Relaxed structures: Mg6MnGa2

The outermost plane of Ga on both faces of a (10-10) film of Mg6MnGa2 was replaced by Al, In or Sn. The film has 18 atoms in its cell. They relaxed, at the in-plane lattice that an earlier step gave it.

A (10-10) film of Mg6MnGa2, about 14 Å thick (on the ordered crystal's own axes), spin-polarized, not the ground state, relaxed in PBEsol:
18
Lattice="8.0332 0 0 0 3.056 0 0 0 25.0187" pbc="T T F"
Mg 5.58 0 6.519
Ga 8.003 1.528 6.718
Mg 2.798 1.528 6.876
Mn 3.995 0 8.911
Mg 1.075 0 9.003
Mg 6.333 1.528 9.086
Mg 2.878 1.528 10.979
Ga 0.003 1.528 11.378
Mg 5.484 0 11.601
Mg 1.467 0 13.417
Ga 4.02 1.528 13.64
Mg 6.895 1.528 14.04
Mg 2.316 1.528 15.932
Mg 5.091 0 16.015
Mn 8.011 0 16.107
Mg 6.815 1.528 18.143
Ga 3.987 1.528 18.301
Mg 1.564 0 18.5

A (10-10) film of Mg6MnGa2, about 14 Å thick (on the ordered crystal's own axes), with Al for the outermost Ga, spin-polarized, relaxed in PBEsol:
18
Lattice="8.0332 0 0 0 3.056 0 0 0 24.9822" pbc="T T F"
Mg 5.536 0 6.485
Al 8.006 1.528 6.615
Mg 2.822 1.528 6.867
Mn 4.001 0 8.917
Mg 1.08 0 8.972
Mg 6.347 1.528 9.041
Mg 2.868 1.528 10.973
Ga 0.005 1.528 11.355
Mg 5.483 0 11.569
Mg 1.467 0 13.414
Ga 4.022 1.528 13.627
Mg 6.884 1.528 14.009
Mg 2.33 1.528 15.941
Mg 5.097 0 16.01
Mn 8.018 0 16.065
Mg 6.839 1.528 18.115
Al 3.989 1.528 18.367
Mg 1.52 0 18.497

A (10-10) film of Mg6MnGa2, about 14 Å thick (on the ordered crystal's own axes), with In for the outermost Ga, spin-polarized, relaxed in PBEsol:
18
Lattice="8.0332 0 0 0 3.056 0 0 0 24.9822" pbc="T T F"
In 8.02 1.528 6.424
Mg 5.456 0 6.471
Mg 2.845 1.528 6.899
Mn 4.007 0 8.941
Mg 1.098 0 9
Mg 6.344 1.528 9.024
Mg 2.877 1.528 10.992
Ga 0.012 1.528 11.347
Mg 5.49 0 11.56
Mg 1.474 0 13.422
Ga 4.029 1.528 13.635
Mg 6.894 1.528 13.99
Mg 5.114 0 15.982
Mn 8.024 0 16.041
Mg 2.327 1.528 15.959
Mg 6.861 1.528 18.084
Mg 1.439 0 18.511
In 4.003 1.528 18.558

A (10-10) film of Mg6MnGa2, about 14 Å thick (on the ordered crystal's own axes), with Sn for the outermost Ga, spin-polarized, relaxed in PBEsol:
18
Lattice="8.0332 0 0 0 3.056 0 0 0 24.9822" pbc="T T F"
Sn 0.014 1.528 6.41
Mg 5.467 0 6.512
Mg 2.875 1.528 6.942
Mg 1.094 0 9.004
Mn 4.001 0 8.971
Mg 6.321 1.528 9.028
Mg 2.872 1.528 10.996
Ga 0 1.528 11.32
Mg 5.472 0 11.561
Mg 1.455 0 13.421
Ga 4.017 1.528 13.662
Mg 6.889 1.528 13.986
Mg 5.11 0 15.978
Mn 8.018 0 16.011
Mg 2.304 1.528 15.954
Mg 6.892 1.528 18.04
Mg 1.451 0 18.47
Sn 4.03 1.528 18.572
